Relaxed structures: GaBBi2

One point defect at a time was put into GaBBi2: B vacancy; Ga vacancy; Ga interstitial. The perfect cell has 36 atoms. Its lattice was held, and the atoms relaxed.

A neutral B vacancy in GaBBi2 (P3m1), 36-atom cell, relaxed in PBE (GPAW):
{"group": "R3m", "cell": {"a": 12.545, "c": 21.263}, "sites": [["B", "3a", 0, 0, 0.4467], ["B", "3a", 0, 0, 0.7803], ["B", "18c", 0.0012, 0.3293, 0.7778], ["Bi", "3a", 0, 0, 0.1995], ["Bi", "3a", 0, 0, 0.5595], ["Bi", "3a", 0, 0, 0.894], ["Bi", "9b", 0.2209, 0.4417, 0.7471], ["Bi", "9b", 0.2221, 0.4442, 0.4112], ["Bi", "9b", 0.2221, 0.4442, 0.0785], ["Bi", "18c", 0.0058, 0.3344, 0.891], ["Ga", "9b", 0.198, 0.099, 0.2806], ["Ga", "9b", 0.2194, 0.4388, 0.6175], ["Ga", "9b", 0.2205, 0.4411, 0.2801]]}

A neutral Ga vacancy in GaBBi2 (P3m1), 36-atom cell, relaxed in PBE (GPAW):
{"group": "R3m", "cell": {"a": 12.545, "c": 21.263}, "sites": [["B", "9b", 0.1075, 0.215, 0.3349], ["B", "9b", 0.1097, 0.5548, 0.3348], ["B", "9b", 0.1106, 0.2212, 0.0017], ["Bi", "3a", 0, 0, 0.2884], ["Bi", "3a", 0, 0, 0.6343], ["Bi", "3a", 0, 0, 0.9622], ["Bi", "9b", 0.0916, 0.1831, 0.114], ["Bi", "9b", 0.1059, 0.553, 0.4478], ["Bi", "9b", 0.1092, 0.5546, 0.1138], ["Bi", "18c", 0.0021, 0.3352, 0.9672], ["Ga", "3a", 0, 0, 0.5034], ["Ga", "3a", 0, 0, 0.8327], ["Ga", "18c", 0.0052, 0.3481, 0.8359]]}

A neutral Ga interstitial in GaBBi2 (P3m1), 36-atom cell, relaxed in PBE (GPAW):
{"group": "R3m", "cell": {"a": 12.545, "c": 21.263}, "sites": [["B", "9b", 0.218, 0.109, 0.5583], ["B", "9b", 0.2214, 0.1107, 0.221], ["B", "9b", 0.2221, 0.4442, 0.5572], ["Bi", "9b", 0.1045, 0.5522, 0.8554], ["Bi", "9b", 0.1107, 0.2214, 0.5236], ["Bi", "9b", 0.111, 0.2221, 0.8576], ["Bi", "9b", 0.2117, 0.1059, 0.3337], ["Bi", "9b", 0.2196, 0.4392, 0.6703], ["Bi", "9b", 0.2202, 0.1101, 0.6708], ["Ga", "3a", 0, 0, 0.0963], ["Ga", "9b", 0.0978, 0.5489, 0.7229], ["Ga", "9b", 0.1079, 0.5539, 0.0597], ["Ga", "9b", 0.1095, 0.219, 0.7282]]}
